Crystal record: HfAg5 (P-62m)

This crystal was modelled from ScAg5 (P-62m) by replacing Sc by Hf.

Method
r2SCAN: meta-GGA DFT, gave the structure
HSE06: hybrid DFT, relaxed for itself

Computing times, on virtual CPUs of a shared AMD EPYC server
Method | k-points | One run
r2SCAN | 9×9×9 | 67 s on 1 CPU
r2SCAN+SOC | 9×9×9 | 79 s on 2 CPUs
HSE06 | 7×7×7 | 58 s on 6 CPUs
One run is the wall time to compute the 6-atom cell from scratch, at fixed geometry with those k-points, plus any analysis of its bands, orbitals and charges, which differs between methods.

The plasma energy is the unscreened one, from the bands' slopes on the Fermi surface, which was sampled on a fine grid of its own, and not on the k-mesh. It is not the plasmon's energy, which is shifted by transitions between bands. Among metals that have been measured, Drude fits to optical data mostly come within 10% of such values for simple and noble metals. They are up to about 40% lower for transition metals and their compounds, and lower still for strongly correlated ones. The mean over directions is a root mean square. Spin-orbit coupling can matter with Hf: in tests on metals with 5d elements, it lowered the plasma energy by 5% typically and 17% at most. The resistivity is only the part that phonons cause in a perfect, ordered crystal, by the Boltzmann equation with harmonic phonons and no thermal expansion. In tests, half of 74 compounds measured 1.1 to 2 times r2SCAN's value, or 1.2 to 2.1 times PBEsol's, in part from their defects. A quarter measured more, carbides often several times as much, and a few about a third less than was computed. Spin-orbit coupling is left out, and can matter with Hf: in tests with Ta, W, Re, Ir and Pt, leaving it out put the resistivity 4 to 36% low. The mean over directions is the inverse of the mean conductivity, and is near a polycrystal's value. HSE06 tends to make a metal's bands too wide and its moments too large, so a GGA is often nearer to measurement.

Properties
Property | Method and value
Formation energy (eV/atom) | r2SCAN gives 0.052, HSE06 gives 0.066
Volume per atom (Å³) | r2SCAN gives 17.76, HSE06 gives 18.07
Resistivity from phonons at 300 K (mean over directions), in μΩ cm | r2SCAN gives 22.0
Drude plasma energy (mean over directions), in eV | r2SCAN gives 4.98

It has no band gap in r2SCAN. It has none in HSE06 either.

Stability
At 0 K, r2SCAN finds no imaginary vibration in a supercell of 72 atoms. In r2SCAN it is unstable against its elements.

Structure
The crystal is hexagonal, P-62m (No. 189), with a = 5.014 Å, c = 4.894 Å. Its sites are Hf 1a (0, 0, 0); Ag 2c (1/3, 2/3, 0), 3g (0, 0.6680, 1/2).